Relaxed structures from a DFT study of Er on Ga's site in Ga2O3 (C2/m)

They can include metastable forms and reference structures, such as a clean host or a free molecule. Learned potentials proposed many of the starting structures, and made any amorphous part.

A periodic cell (ErGa31O48, charge +1, net moment 1 μB), relaxed in DD-RSH-CAM:
80
Lattice="7.5168 1.5199 -5.6385 -6.1282 7.5993 -0.0024 4.7396 7.5993 5.6432" pbc="T T T"
O 3.447 6.058 -5.323
Ga 5.308 3.003 -4.616
Ga 5.339 5.985 -4.605
O 7.21 3.05 -4.268
O 1.066 7.582 -4.279
Ga 2.035 6.072 -4.199
Ga 8.207 4.547 -3.956
Ga 2.009 9.115 -3.988
O 5.002 1.496 -3.451
O 4.989 4.495 -3.441
O 4.846 7.311 -3.297
O 2.457 6.098 -2.29
O 2.493 3.043 -2.193
O 8.684 7.58 -2.171
O 2.517 9.112 -2.213
O 2.51 12.162 -2.191
Ga 5.467 4.528 -1.677
Ga -0.707 6.063 -1.68
Ga -0.701 9.126 -1.68
Ga 5.446 7.529 -1.586
Ga 5.449 10.703 -1.58
O 6.385 9.109 -1.506
O 0.334 4.58 -1.393
O 0.292 7.587 -1.384
O 0.312 10.616 -1.369
O 6.444 6.036 -1.321
O 6.436 12.208 -1.314
Ga 2.183 1.503 -1.054
Ga 8.325 9.116 -1.053
Ga 2.218 10.659 -1.051
Ga 8.341 6.068 -1.024
Ga 2.19 4.461 -0.94
Ga 2.162 7.703 -0.939
O 4.087 4.585 -0.408
O -2.051 5.955 -0.421
O 4.065 7.594 -0.359
O 10.218 9.117 -0.367
O -2.057 9.225 -0.417
O 4.096 13.67 -0.371
O 4.096 10.646 -0.332
O 2.073 6.062 0.303
O -4.23 7.584 0.296
O 2.033 3.036 0.386
O 8.163 7.609 0.353
O 2.087 9.169 0.366
O 8.158 10.622 0.359
O 2.053 12.158 0.369
Ga 3.963 6.12 1.029
Ga -2.173 10.698 1.043
Ga 3.904 15.187 1.025
Ga 3.963 9.15 1.072
Ga 3.913 12.157 1.053
Er -2.179 7.576 1.202
O 5.867 9.123 1.328
O -0.256 4.573 1.378
O 5.854 6.102 1.358
O -0.038 7.599 1.378
O -0.264 10.64 1.364
O 5.83 12.144 1.382
Ga 0.696 12.176 1.638
Ga 0.82 6.04 1.684
Ga 6.843 7.608 1.663
Ga 0.789 9.17 1.694
Ga 6.839 10.64 1.672
O 3.613 4.624 2.167
O 3.608 7.623 2.196
O 3.614 10.65 2.221
O 3.601 13.676 2.191
O -2.588 9.36 2.328
O 1.123 12.154 3.407
O 1.155 15.198 3.429
O 1.152 9.135 3.47
Ga -2.098 12.169 3.943
Ga 4.047 7.606 3.98
Ga 4.066 10.654 3.989
O 5.025 9.128 4.25
O -1.113 13.675 4.248
Ga 0.798 13.667 4.549
Ga 0.83 10.651 4.58
O 2.716 10.627 5.275
